Crystal record: V3C2 (Cmcm)

The starting structure is a calculated one from the Alexandria database (agm002139649).

How was it computed?
The geometry is from r2SCAN (our DFT code, 500 eV cutoff) under symmetry constraints. Single-point runs followed with the hybrid HSE06 (our DFT code). Values from PBEsol (our DFT code) and the machine-learned potential PET-OMat-S follow a separate relaxation.

Computing times, on virtual CPUs of a shared AMD EPYC server
Method | k-points | One run
r2SCAN (our DFT code) | 12×12×5 | 56 s on 1 CPU
r2SCAN (VASP) | 12×12×5 | not given
PBEsol (our DFT code) | 12×12×5 | 53 s on 1 CPU
r2SCAN+rVV10 (our DFT code) | 12×12×5 | 46 s on 1 CPU
HSE06 (our DFT code) | 11×11×5 | 47 s on 8 CPUs
PET-OMat-S | n/a | under 1 s on 1 CPU
One run is the wall time to compute the 10-atom cell from scratch, at fixed geometry with those k-points, plus any analysis of its bands, orbitals and charges, which differs between methods.

The formation energy's elemental references include diamond-cubic C. HSE06 tends to make a metal's bands too wide and its moments too large, so a GGA is often nearer to measurement. The density of states is a broadened average over interpolated bands, and can be 20% or more from the value at the Fermi level itself.

What does the calculation predict?
Property | r2SCAN | HSE06 | PBEsol | PET-OMat-S
Formation energy (eV/atom) | −0.640 | n/a | −0.602 | −0.532
Volume per atom (Å³) | 9.70 | n/a | 9.51 | 9.81
Bulk modulus (GPa) | n/a | n/a | 295 | 270
Density of states at E_F (states/eV per atom) | 0.45 | 0.33 | 0.48 | n/a
Shear modulus (GPa) | n/a | n/a | 179 | 143
Debye temperature from elasticity (K) | n/a | n/a | 840 | 757
Highest phonon at Γ (cm⁻¹) | n/a | n/a | 801 | 765

It has no band gap in r2SCAN, and the states at the Fermi level are mainly V d. It has none in HSE06 either.

What is known of its stability?
At 0 K, PBEsol finds no imaginary vibration at the zone centre.

Where are the atoms?
The crystal is orthorhombic (Cmcm). Its primitive cell in POSCAR format:
V3C2
1.0
1.4601 -4.6896 0
1.4601 4.6896 0
0 0 7.0815
C V
4 6
Direct
0 0 0
0 0 0.5
0.2626 0.7374 0.25
0.7374 0.2626 0.75
0.9106 0.0894 0.25
0.0894 0.9106 0.75
0.6397 0.3603 0.0721
0.3603 0.6397 0.9279
0.3603 0.6397 0.5721
0.6397 0.3603 0.4279